Relaxed structures from a DFT study of Bi on Si's site in Si3N4 (P31c)

They can include metastable forms and reference structures, such as a clean host or a free molecule. Learned potentials proposed many of the starting structures, and made any amorphous part.

A periodic cell (BiN48Si35, charge -1), relaxed in DD-RSH-CAM:
84
Lattice="3.8763 -6.7139 5.6197 -7.7525 0 5.6197 -3.8763 -6.7139 -5.6197" pbc="T T T"
N -3.86 -6.716 -4
N -2.692 -8.858 -2.622
N -6.33 -6.695 -2.582
N -2.637 -4.564 -2.624
N -1.622 -11.3 -1.465
N -5.016 -9.307 -1.294
N -1.034 -6.363 -1.284
N -1.144 -2.629 -1.29
Si -3.555 -8.316 -1.211
N -3.881 -6.635 -1.218
N -8.782 -6.411 -1.248
Si -5.507 -6.123 -1.152
Si -2.546 -5.542 -1.194
N -5.585 -4.391 -1.139
Si -6.165 -9.578 0
Si -7.963 -7.265 0.018
Si -0.204 -7.309 -0.039
Si -2.28 -2.885 -0.002
Si -5.205 -3.247 0.074
Bi -2.888 -10.84 0.228
N -2.771 -8.685 0.214
N -6.308 -6.769 0.22
N -2.676 -4.555 0.213
N -8.761 -7.024 1.541
N -1.033 -6.995 1.506
N -1.663 -2.309 1.527
Si 0.259 -11.696 1.619
N -5.551 -9.033 1.551
Si -10.298 -7.833 1.629
Si -2.543 -7.813 1.633
N -5.005 -4.068 1.576
Si -1.605 -0.573 1.643
N -1.276 -10.955 1.711
Si -5.483 -7.285 1.66
N -3.871 -6.679 1.681
Si -3.541 -5 1.653
N -7.742 -4.471 2.502
N 0.028 -4.487 2.503
N -3.858 -11.169 2.639
Si -7.969 -6.155 2.824
Si -0.206 -6.189 2.775
Si -6.176 -3.83 2.816
Si 1.617 -3.835 2.775
Si -9.1 -3.43 2.765
Si -1.306 -3.439 2.8
Si -4.097 -12.877 2.862
Si -5.236 -10.134 2.868
N -6.471 -11.341 3.018
Si -2.268 -10.51 2.989
N 1.385 -6.845 2.98
N -6.311 -6.649 3.021
N -2.588 -4.592 3.023
N -6.53 -2.143 3.012
N -2.651 -8.824 3.053
N -1.002 -6.403 4.339
Si 2.291 -6.266 4.311
N -5.54 -4.379 4.334
N -5.007 -9.331 4.367
Si -2.539 -5.583 4.444
Si -7.408 -1.737 4.442
Si -6.454 -12.297 4.472
Si -3.563 -8.397 4.469
N -3.862 -6.692 4.467
Si -5.5 -6.113 4.463
N -7.686 -8.856 5.177
N 0.019 -8.948 5.343
N -3.852 -2.225 5.308
Si -6.286 -9.57 5.584
Si -0.217 -7.275 5.619
Si -5.194 -3.263 5.603
N -6.575 -11.288 5.836
N -2.588 -8.778 5.845
N 1.457 -6.764 5.794
N -2.642 -4.559 5.826
N -6.468 -2.113 5.822
N -6.322 -6.634 5.854
N -5.525 -9.039 7.102
N -4.995 -4.07 7.118
Si -5.509 -7.318 7.198
N -1.005 -6.985 7.162
Si -2.551 -7.808 7.274
N -3.873 -6.7 7.265
Si -3.543 -5.003 7.256
N -3.838 -6.772 10.044

A periodic cell (BiN48Si35, charge -2, net moment 1 μB), relaxed in DD-RSH-CAM:
84
Lattice="3.8763 -6.7139 5.6197 -7.7525 0 5.6197 -3.8763 -6.7139 -5.6197" pbc="T T T"
N -3.856 -6.716 -4.008
N -2.685 -8.845 -2.628
N -6.331 -6.686 -2.598
N -2.591 -4.593 -2.619
N -1.541 -11.329 -1.467
N -5.118 -9.217 -1.332
N -8.785 -6.421 -1.254
N -1.021 -6.366 -1.274
N -1.136 -2.638 -1.292
Si -3.561 -8.361 -1.202
N -3.876 -6.65 -1.221
Si -5.499 -6.124 -1.167
Si -2.543 -5.56 -1.189
N -5.601 -4.395 -1.147
Si -6.189 -9.56 -0.007
Si -7.966 -7.258 0.015
Si -0.205 -7.315 -0.028
Si -2.283 -2.882 -0.006
Bi -3.004 -10.803 0.073
Si -5.216 -3.258 0.059
N -2.78 -8.656 0.24
N -6.309 -6.767 0.214
N -2.673 -4.557 0.212
N -5.561 -9.031 1.549
N -8.76 -7.016 1.539
N -1.028 -6.989 1.518
N -1.666 -2.311 1.52
Si 0.267 -11.688 1.631
Si -10.3 -7.828 1.626
N -5.001 -4.066 1.572
Si -1.602 -0.568 1.633
N -1.2 -10.92 1.736
Si -2.542 -7.808 1.652
Si -5.484 -7.283 1.655
N -3.876 -6.671 1.696
Si -3.539 -4.998 1.651
N -7.725 -4.473 2.499
N 0.019 -4.481 2.504
N -3.867 -11.164 2.673
Si -7.97 -6.154 2.828
Si -0.2 -6.18 2.781
Si -6.164 -3.832 2.817
Si 1.608 -3.83 2.834
Si -9.087 -3.44 2.768
Si -1.319 -3.425 2.807
Si -4.093 -12.861 2.857
Si -2.255 -10.518 2.939
Si -5.229 -10.134 2.87
N -6.469 -11.34 3.017
N 1.386 -6.848 2.984
N -6.311 -6.65 3.021
N -2.593 -4.592 3.025
N -6.52 -2.147 3.012
N -2.655 -8.823 3.058
N -1.004 -6.404 4.343
Si 2.31 -6.279 4.319
N -5.54 -4.383 4.34
N -5.017 -9.315 4.368
Si -2.541 -5.579 4.449
Si -7.401 -1.747 4.444
Si -6.454 -12.298 4.472
Si -3.563 -8.402 4.468
N -3.859 -6.693 4.474
Si -5.499 -6.12 4.466
N -7.68 -8.855 5.179
N 0.009 -8.959 5.336
N -3.88 -2.223 5.324
Si -6.285 -9.576 5.588
Si -0.208 -7.282 5.616
Si -5.207 -3.272 5.625
N -6.548 -11.295 5.841
N -2.593 -8.782 5.85
N 1.47 -6.814 5.772
N -2.656 -4.549 5.826
N -6.478 -2.124 5.83
N -6.318 -6.639 5.858
N -5.52 -9.043 7.109
N -5.012 -4.071 7.138
Si -5.507 -7.32 7.205
N -1.001 -6.986 7.158
Si -2.546 -7.808 7.274
N -3.87 -6.701 7.268
Si -3.557 -4.995 7.266
N -3.82 -6.79 10.045

A periodic cell (BiN48Si35, charge -3), relaxed in DD-RSH-CAM:
84
Lattice="3.8763 -6.7139 5.6197 -7.7525 0 5.6197 -3.8763 -6.7139 -5.6197" pbc="T T T"
N -3.848 -6.72 -3.993
N -2.686 -8.853 -2.637
N -6.329 -6.698 -2.572
N -2.647 -4.573 -2.622
N -4.995 -9.338 -1.268
N -1.039 -6.351 -1.276
N -1.14 -2.655 -1.287
Si -3.534 -8.339 -1.208
N -3.879 -6.646 -1.216
N -8.789 -6.45 -1.22
Si -5.497 -6.107 -1.154
Si -2.56 -5.542 -1.189
N -5.518 -4.372 -1.164
Si -6.153 -9.65 0.047
Si -7.936 -7.269 0.017
Si -0.223 -7.305 -0.021
Si -2.277 -2.874 0.009
Bi -3.016 -10.858 0.102
Si -5.196 -3.227 0.056
N -2.786 -8.662 0.23
N -6.298 -6.729 0.238
N -2.679 -4.548 0.223
N -8.744 -7.039 1.544
N -1.055 -6.986 1.52
N -1.653 -2.308 1.539
Si 0.235 -11.693 1.611
N -5.563 -9.026 1.586
Si -10.288 -7.843 1.606
Si -2.565 -7.813 1.641
N -5.008 -4.058 1.557
Si -1.601 -0.556 1.644
N -1.288 -10.97 1.667
Si -5.489 -7.285 1.673
N -3.884 -6.663 1.703
Si -3.542 -4.99 1.673
N -7.758 -4.479 2.481
N 0.032 -4.507 2.505
N -3.833 -11.177 2.833
Si -7.973 -6.162 2.829
Si -0.228 -6.201 2.812
Si -6.193 -3.829 2.78
Si 1.638 -3.834 2.751
Si -1.295 -3.45 2.82
Si -9.116 -3.441 2.767
Si -4.113 -12.857 2.895
Si -2.258 -10.516 2.946
Si -5.194 -10.15 2.889
N -6.35 -11.392 3.022
N 1.314 -6.93 3.037
N -6.32 -6.645 3.037
N -2.592 -4.588 3.045
N -6.55 -2.149 2.987
N -2.657 -8.819 3.056
Si 2.328 -6.213 4.264
N -5.546 -4.369 4.283
N -5.028 -9.29 4.381
N -1.029 -6.383 4.375
Si -7.411 -1.743 4.431
Si -6.447 -12.312 4.485
Si -3.57 -8.384 4.471
N -3.877 -6.685 4.48
Si -5.507 -6.101 4.484
Si -2.572 -5.545 4.527
N -7.699 -8.847 5.183
N -3.795 -2.199 5.253
N 0.028 -8.922 5.36
Si -5.155 -3.214 5.507
Si -6.299 -9.569 5.581
Si -0.202 -7.238 5.643
N -6.572 -11.288 5.842
N -2.59 -8.768 5.844
N 1.482 -6.757 5.783
N -6.444 -2.087 5.777
N -6.343 -6.625 5.874
N -2.734 -4.567 5.896
N -5.067 -3.946 6.987
N -5.558 -9.052 7.112
Si -5.549 -7.331 7.235
N -1.004 -6.988 7.186
Si -2.575 -7.773 7.269
N -3.928 -6.717 7.297
Si -3.82 -4.965 7.588
N -4.94 -4.81 9.102
N -3.821 -6.805 10.085

A periodic cell (BiN48Si35, charge -4, net moment 1 μB), relaxed in DD-RSH-CAM:
84
Lattice="3.8763 -6.7139 5.6197 -7.7525 0 5.6197 -3.8763 -6.7139 -5.6197" pbc="T T T"
N -3.866 -6.72 -3.987
N -2.687 -8.831 -2.655
N -6.339 -6.702 -2.574
N -2.639 -4.588 -2.617
N -5.041 -9.282 -1.288
N -1.032 -6.345 -1.265
N -1.149 -2.658 -1.282
Si -3.519 -8.374 -1.187
N -3.879 -6.66 -1.21
N -8.777 -6.413 -1.228
Si -5.498 -6.128 -1.16
Si -2.566 -5.549 -1.175
N -5.57 -4.396 -1.164
Bi -2.949 -10.98 0.013
Si -6.164 -9.627 0.024
Si -0.224 -7.302 -0.005
Si -7.941 -7.248 0.01
Si -2.297 -2.835 0.021
Si -5.239 -3.264 0.058
N -2.729 -8.639 0.233
N -6.301 -6.727 0.243
N -2.681 -4.544 0.226
N -8.747 -7.025 1.539
N -1.033 -6.981 1.548
Si 0.235 -11.697 1.615
N -5.566 -9.02 1.571
Si -10.299 -7.824 1.596
Si -2.548 -7.807 1.64
N -5.023 -4.072 1.566
N -1.642 -2.366 1.573
N -1.248 -10.927 1.687
Si -5.486 -7.28 1.673
N -3.882 -6.662 1.712
Si -3.54 -4.989 1.673
Si -1.609 -0.622 1.668
N -7.765 -4.476 2.479
N 0.049 -4.511 2.555
Si 1.66 -3.804 2.741
N -3.824 -11.161 2.751
Si -7.978 -6.158 2.835
Si -0.195 -6.207 2.843
Si -6.208 -3.821 2.783
Si -1.292 -3.471 2.848
Si -9.124 -3.438 2.779
Si -4.114 -12.845 2.869
Si -2.254 -10.505 2.931
Si -5.188 -10.146 2.867
N -6.327 -11.394 2.996
N -6.322 -6.646 3.041
N -6.571 -2.141 2.993
N -2.655 -8.809 3.065
N 1.348 -6.9 3.068
N -2.591 -4.609 3.054
Si 2.312 -6.08 4.343
N -5.556 -4.364 4.276
N -5.02 -9.303 4.373
N -1.02 -6.409 4.394
Si -7.446 -1.705 4.427
Si -6.451 -12.293 4.472
Si -3.573 -8.386 4.473
N -3.877 -6.685 4.487
Si -5.509 -6.097 4.491
Si -2.559 -5.557 4.536
N -7.678 -8.835 5.175
N -3.812 -2.178 5.234
N -0.027 -8.982 5.346
Si -5.179 -3.183 5.478
Si -6.288 -9.566 5.587
Si -0.199 -7.3 5.659
N -6.564 -11.282 5.844
N 1.491 -7.023 5.809
N -6.458 -2.055 5.759
N -2.618 -8.787 5.856
N -6.339 -6.622 5.884
N -2.72 -4.551 5.883
N -5.076 -3.919 6.941
N -5.561 -9.042 7.123
N -1.016 -7.01 7.19
Si -2.59 -7.773 7.269
Si -5.544 -7.312 7.265
N -3.922 -6.703 7.286
Si -3.825 -4.937 7.569
N -4.879 -4.779 9.019
N -3.832 -6.764 10.095

A periodic cell (BiN48Si35, charge -5), relaxed in DD-RSH-CAM:
84
Lattice="3.8763 -6.7139 5.6197 -7.7525 0 5.6197 -3.8763 -6.7139 -5.6197" pbc="T T T"
N -3.861 -6.721 -3.995
N -2.676 -8.808 -2.631
N -6.342 -6.69 -2.608
N -2.645 -4.582 -2.633
N -5.035 -9.271 -1.262
N -1.042 -6.321 -1.265
N -1.129 -2.672 -1.302
N -3.891 -6.636 -1.229
N -8.762 -6.399 -1.244
Si -5.503 -6.117 -1.184
Si -2.581 -5.51 -1.158
N -5.607 -4.39 -1.187
Si -3.498 -8.369 -1.148
Bi -2.931 -11.089 -0.06
Si -6.163 -9.621 0.028
Si -0.267 -7.307 -0.003
Si -7.94 -7.243 0.001
Si -2.31 -2.657 0.021
Si -5.274 -3.273 0.05
N -2.68 -8.501 0.245
N -6.301 -6.717 0.228
N -2.694 -4.477 0.216
N -8.749 -7.02 1.532
Si 0.228 -11.697 1.604
N -5.568 -9.001 1.571
Si -10.295 -7.832 1.605
N -1.022 -6.951 1.564
N -5.035 -4.066 1.565
N -1.606 -2.403 1.625
N -1.255 -10.921 1.652
Si -2.551 -7.75 1.658
Si -5.483 -7.255 1.665
N -3.895 -6.614 1.743
Si -3.528 -4.947 1.656
Si -1.581 -0.673 1.688
N -7.763 -4.478 2.47
N 0.073 -4.522 2.611
N -3.826 -11.136 2.72
Si -4.113 -12.824 2.837
Si -7.988 -6.153 2.836
Si -6.205 -3.827 2.791
Si -9.124 -3.441 2.774
Si -2.258 -10.48 2.897
Si -5.191 -10.133 2.855
Si -0.177 -6.213 2.856
Si 1.68 -3.792 2.873
Si -1.269 -3.488 2.888
N -6.319 -11.392 2.984
N -6.332 -6.641 3.039
N -6.55 -2.147 2.993
N -2.665 -8.789 3.066
N 1.351 -6.943 3.06
N -2.59 -4.602 3.063
Si 2.325 -6.16 4.348
N -5.561 -4.364 4.296
N -5.03 -9.302 4.364
N -1.043 -6.432 4.378
Si -7.429 -1.731 4.423
Si -6.451 -12.296 4.458
Si -3.583 -8.384 4.475
N -3.892 -6.685 4.497
Si -5.523 -6.1 4.496
Si -2.568 -5.56 4.531
N -7.683 -8.832 5.164
N -3.818 -2.179 5.243
N -0.099 -8.982 5.321
Si -5.177 -3.195 5.52
Si -6.298 -9.568 5.576
N 1.566 -7.364 5.746
Si -0.19 -7.285 5.651
N -6.57 -11.286 5.83
N -6.456 -2.064 5.769
N -2.66 -8.804 5.867
N -6.355 -6.63 5.883
N -2.722 -4.547 5.877
N -5.071 -3.895 7.002
N -5.559 -9.054 7.104
N -1.019 -7.016 7.184
Si -2.592 -7.784 7.265
Si -5.549 -7.325 7.251
N -3.924 -6.713 7.279
Si -3.836 -4.948 7.588
N -4.854 -4.841 9.038
N -3.801 -6.793 10.091

A periodic cell (BiN48Si35, net moment 1 μB), relaxed in DD-RSH-CAM:
84
Lattice="3.8763 -6.7139 5.6197 -7.7525 0 5.6197 -3.8763 -6.7139 -5.6197" pbc="T T T"
N -3.864 -6.712 -4
N -2.682 -8.857 -2.627
N -6.33 -6.692 -2.581
N -2.642 -4.562 -2.622
N -1.622 -11.282 -1.451
N -5 -9.309 -1.281
N -1.048 -6.355 -1.287
N -1.145 -2.626 -1.278
Si -3.536 -8.316 -1.215
N -3.883 -6.642 -1.213
N -8.786 -6.406 -1.243
Si -2.569 -5.533 -1.192
Si -5.511 -6.126 -1.15
N -5.577 -4.393 -1.142
Si -6.165 -9.577 0.001
Si -7.967 -7.267 0.019
Si -0.262 -7.22 -0.009
Si -2.283 -2.884 0.009
Si -5.203 -3.251 0.076
Bi -2.924 -10.846 0.232
N -2.658 -8.676 0.177
N -6.313 -6.77 0.22
N -2.676 -4.556 0.218
N -5.531 -9.034 1.546
N -8.769 -7.017 1.539
N -1.033 -6.998 1.527
N -1.663 -2.306 1.533
Si 0.249 -11.698 1.63
Si -10.303 -7.831 1.625
Si -2.553 -7.819 1.632
N -5.009 -4.073 1.579
Si -1.609 -0.572 1.647
N -1.271 -10.928 1.695
Si -5.486 -7.285 1.653
N -3.872 -6.685 1.674
Si -3.544 -4.999 1.657
N -7.744 -4.471 2.507
N 0.024 -4.487 2.506
N -3.855 -11.173 2.645
Si -7.972 -6.152 2.813
Si -0.207 -6.179 2.8
Si -6.177 -3.827 2.819
Si 1.612 -3.835 2.773
Si -9.096 -3.437 2.797
Si -1.308 -3.435 2.807
Si -4.097 -12.883 2.866
Si -5.231 -10.141 2.857
N -6.478 -11.332 3.018
Si -2.263 -10.513 2.988
N -2.655 -8.827 3.046
N 1.388 -6.829 2.978
N -6.321 -6.663 3.016
N -2.589 -4.593 3.026
N -6.536 -2.143 3.014
N -1.006 -6.404 4.348
Si 2.293 -6.255 4.319
N -5.552 -4.39 4.34
N -5.001 -9.329 4.367
Si -5.5 -6.12 4.443
Si -2.542 -5.578 4.448
Si -7.409 -1.734 4.446
Si -6.456 -12.3 4.462
Si -3.546 -8.389 4.467
N -3.866 -6.692 4.465
N -7.572 -8.782 5.116
N 0.019 -8.948 5.349
N -3.854 -2.229 5.313
Si -6.171 -9.617 5.619
Si -0.219 -7.278 5.627
Si -5.198 -3.267 5.604
N -6.598 -11.273 5.829
N -2.588 -8.781 5.845
N -6.336 -6.713 5.817
N 1.451 -6.748 5.799
N -2.641 -4.558 5.83
N -6.468 -2.112 5.823
N -5.524 -9.046 7.125
N -5.007 -4.087 7.114
Si -5.506 -7.32 7.209
N -1.01 -6.986 7.167
Si -2.551 -7.811 7.276
N -3.879 -6.704 7.259
Si -3.547 -5.004 7.253
N -3.84 -6.766 10.046
